Crystal record: CoRh2CuAl8 (Cmmm)

This crystal was modelled from TiRh2CuAl8 (C222; itself made from Al2Cu by substitution) by replacing Ti by Co.

How was it computed?
The geometry is from PBE (VASP, 500 eV cutoff) under symmetry constraints. Values from the machine-learned potential MACE-MPA-0 follow a separate relaxation.

Computing times, on virtual CPUs of a shared server
Method | k-points | One run
PBE (VASP) | 7×7×4 | 3.4 min on 2 CPUs
MACE-MPA-0 | n/a | under 1 s on 1 CPU
One run is the wall time to compute the 12-atom cell from scratch, at fixed geometry with those k-points, plus any analysis of its bands, orbitals and charges, which differs between methods.

The density of states is a broadened average over interpolated bands, and can be 20% or more from the value at the Fermi level itself. The properties listed below are for a state with no moment on Co.

What does the calculation predict?
Property | PBE | MACE-MPA-0
Formation energy (eV/atom) | −0.460 | −0.476
Volume per atom (Å³) | 16.38 | 16.23
Bulk modulus (GPa) | n/a | 125
Density of states within 0.4 eV of E_F (states/eV per atom) | 0.41 | n/a

It has no band gap in PBE.

What is known of its stability?
At 0 K, MACE-MPA-0 finds it unstable, with imaginary vibration at the zone centre (down to 60i cm⁻¹).

Where are the atoms?
The crystal is orthorhombic, Cmmm (No. 65), with a = 5.458 Å, b = 8.500 Å, c = 8.476 Å. Its sites are Al 8o (0.244, 0, 0.255), 4f (1/4, 1/4, 1/2), 4e (1/4, 1/4, 0); Co 2d (0, 0, 1/2); Cu 2a (0, 0, 0); Rh 2b (0, 1/2, 0), 2c (0, 1/2, 1/2).